Relaxed structures: TaMoN2

The amount of C in TaMoN2 was varied, by putting it in place of one N atom in cells of 36, 16 and 8 atoms. In each cell the atoms and the lattice relaxed.

C substituting for N in TaMoN2 (P-3m1), 5.56% C, relaxed in r2SCAN (VASP):
{"group": "R3m", "cell": {"a": 8.674, "c": 17.309}, "sites": [["C", "3a", 0, 0, 0.1372], ["Mo", "9b", 0.1106, 0.2211, 0.3888], ["Mo", "9b", 0.1106, 0.2212, 0.0561], ["Mo", "9b", 0.1111, 0.2222, 0.7224], ["N", "3a", 0, 0, 0.4723], ["N", "3a", 0, 0, 0.8054], ["N", "9b", 0.2207, 0.1104, 0.3047], ["N", "9b", 0.2216, 0.1108, 0.6395], ["N", "9b", 0.2218, 0.1109, 0.9728], ["N", "18c", 0.0016, 0.3334, 0.472], ["Ta", "9b", 0.111, 0.2219, 0.8889], ["Ta", "9b", 0.111, 0.5555, 0.8886], ["Ta", "9b", 0.1111, 0.2221, 0.5558]]}

C substituting for N in TaMoN2 (P-3m1), 12.5% C, relaxed in r2SCAN (VASP):
{"group": "P3m1", "cell": {"a": 5.814, "c": 5.749}, "sites": [["C", "1c", "2/3", "1/3", 0.7558], ["Mo", "1b", "1/3", "2/3", 0.4996], ["Mo", "3d", 0.3535, 0.1767, 0.502], ["N", "1a", 0, 0, 0.2583], ["N", "3d", 0.0003, 0.5001, 0.2481], ["N", "3d", 0.1664, 0.3327, 0.7459], ["Ta", "1b", "1/3", "2/3", 0.9988], ["Ta", "3d", 0.327, 0.1635, 0.9998]]}

C substituting for N in TaMoN2 (P-3m1), 25% C, relaxed in r2SCAN (VASP):
8
Lattice="1.4549 -2.52 0 1.4549 2.52 0 0 0 11.5339" pbc="T T T"
C 1.455 0.84 1.476
Mo 0 0 2.858
N 1.455 -0.84 4.367
Ta 0 0 5.766
N 1.455 0.84 7.199
Mo 0 0 8.638
N 1.455 -0.84 10.065
Ta 0 0 11.532
